Relaxed structures: AgCd2GaSe4

In AgCd2GaSe4, every Ga atom was replaced by Al or In. Each began in the structure of AgCd2GaSe4, and the atoms and the lattice relaxed within its symmetry.

AgCd2GaSe4 (Cm), relaxed in AM05 (SIESTA):
{"group": "Cm", "cell": {"a": 15.294, "b": 4.196, "c": 7.343, "beta": 115.64}, "sites": [["Ag", "2a", 0.0028, 0, 0.0147], ["Cd", "2a", 0.2312, 0, 0.8818], ["Cd", "2a", 0.2608, 0.5, 0.4439], ["Ga", "2a", 0.4961, 0, 0.4654], ["Se", "2a", 0.0386, 0, 0.6865], ["Se", "2a", 0.0702, 0.5, 0.2371], ["Se", "2a", 0.3142, 0.5, 0.8259], ["Se", "2a", 0.3171, 0, 0.298]]}

AgCd2AlSe4 (Cm), relaxed in PBEsol (VASP):
{"group": "Cm", "cell": {"a": 15.306, "b": 4.165, "c": 7.3, "beta": 115.86}, "sites": [["Ag", "2a", 0.4979, 0.5, 0.9917], ["Al", "2a", 0.0034, 0.5, 0.5306], ["Cd", "2a", 0.244, 0, 0.5629], ["Cd", "2a", 0.2659, 0.5, 0.1112], ["Se", "2a", 0.1798, 0.5, 0.696], ["Se", "2a", 0.1852, 0, 0.1763], ["Se", "2a", 0.4338, 0, 0.7627], ["Se", "2a", 0.4589, 0.5, 0.3152]]}

AgCd2AlSe4 (Cm), relaxed in AM05 (SIESTA):
{"group": "Cm", "cell": {"a": 15.25, "b": 4.174, "c": 7.315, "beta": 115.29}, "sites": [["Ag", "2a", 0.0008, 0, 0.0198], ["Al", "2a", 0.4969, 0, 0.4669], ["Cd", "2a", 0.229, 0, 0.878], ["Cd", "2a", 0.2624, 0.5, 0.4422], ["Se", "2a", 0.0363, 0, 0.683], ["Se", "2a", 0.072, 0.5, 0.2425], ["Se", "2a", 0.3135, 0.5, 0.8244], ["Se", "2a", 0.3201, 0, 0.2964]]}

AgCd2InSe4 (Cm), relaxed in r2SCAN (VASP):
{"group": "Cm", "cell": {"a": 15.835, "b": 4.315, "c": 7.492, "beta": 116.98}, "sites": [["Ag", "2a", 0.4953, 0.5, 0.006], ["Cd", "2a", 0.2417, 0, 0.8966], ["Cd", "2a", 0.2531, 0.5, 0.4286], ["In", "2a", 0.0007, 0.5, 0.4751], ["Se", "2a", 0.0503, 0, 0.7103], ["Se", "2a", 0.0664, 0.5, 0.2201], ["Se", "2a", 0.3098, 0.5, 0.8136], ["Se", "2a", 0.3137, 0, 0.303]]}

AgCd2InSe4 (Cm), relaxed in PBEsol (VASP):
{"group": "Cm", "cell": {"a": 15.717, "b": 4.285, "c": 7.412, "beta": 117.09}, "sites": [["Ag", "2a", 0.4965, 0.5, 0.0072], ["Cd", "2a", 0.2411, 0, 0.8943], ["Cd", "2a", 0.2531, 0.5, 0.4287], ["In", "2a", 0.0004, 0.5, 0.4751], ["Se", "2a", 0.0503, 0, 0.7146], ["Se", "2a", 0.0658, 0.5, 0.2159], ["Se", "2a", 0.3118, 0.5, 0.8162], ["Se", "2a", 0.3122, 0, 0.3014]]}

AgCd2InSe4 (Cm), relaxed in AM05 (SIESTA):
{"group": "Cm", "cell": {"a": 15.712, "b": 4.302, "c": 7.443, "beta": 116.89}, "sites": [["Ag", "2a", 0.4975, 0.5, 0.013], ["Cd", "2a", 0.2391, 0, 0.8883], ["Cd", "2a", 0.2561, 0.5, 0.4345], ["In", "2a", 0.499, 0, 0.4711], ["Se", "2a", 0.0485, 0, 0.7129], ["Se", "2a", 0.069, 0.5, 0.2186], ["Se", "2a", 0.31, 0, 0.2968], ["Se", "2a", 0.3119, 0.5, 0.8181]]}

AgCd2InSe4 (Cm), held on the lattice of AgCd2GaSe4, relaxed in r2SCAN (VASP):
{"group": "Cm", "cell": {"a": 15.441, "b": 4.197, "c": 7.409, "beta": 116.06}, "sites": [["Ag", "2a", 0.0075, 0, 0.9884], ["Cd", "2a", 0.241, 0, 0.5644], ["Cd", "2a", 0.2646, 0.5, 0.1045], ["In", "2a", 0.497, 0, 0.5289], ["Se", "2a", 0.1847, 0.5, 0.7025], ["Se", "2a", 0.1913, 0, 0.1858], ["Se", "2a", 0.4278, 0, 0.7807], ["Se", "2a", 0.455, 0.5, 0.2914]]}

AgCd2InSe4 (Cm), held on the lattice of AgCd2GaSe4, relaxed in PBEsol (VASP):
{"group": "Cm", "cell": {"a": 15.337, "b": 4.18, "c": 7.31, "beta": 116.11}, "sites": [["Ag", "2a", 0.0059, 0, 0.9852], ["Cd", "2a", 0.2398, 0, 0.5624], ["Cd", "2a", 0.2665, 0.5, 0.1095], ["In", "2a", 0.4977, 0, 0.5308], ["Se", "2a", 0.1865, 0.5, 0.7046], ["Se", "2a", 0.1892, 0, 0.1806], ["Se", "2a", 0.427, 0, 0.7844], ["Se", "2a", 0.4563, 0.5, 0.2892]]}

AgCd2InSe4 (Cm), held on the lattice of AgCd2GaSe4, relaxed in AM05 (SIESTA):
{"group": "Cm", "cell": {"a": 15.292, "b": 4.196, "c": 7.343, "beta": 115.65}, "sites": [["Ag", "2a", 0.494, 0.5, 0.0248], ["Cd", "2a", 0.2299, 0, 0.8828], ["Cd", "2a", 0.2652, 0.5, 0.4432], ["In", "2a", 0.0019, 0.5, 0.4656], ["Se", "2a", 0.0399, 0, 0.709], ["Se", "2a", 0.0778, 0.5, 0.2189], ["Se", "2a", 0.3101, 0.5, 0.82], ["Se", "2a", 0.3122, 0, 0.2889]]}
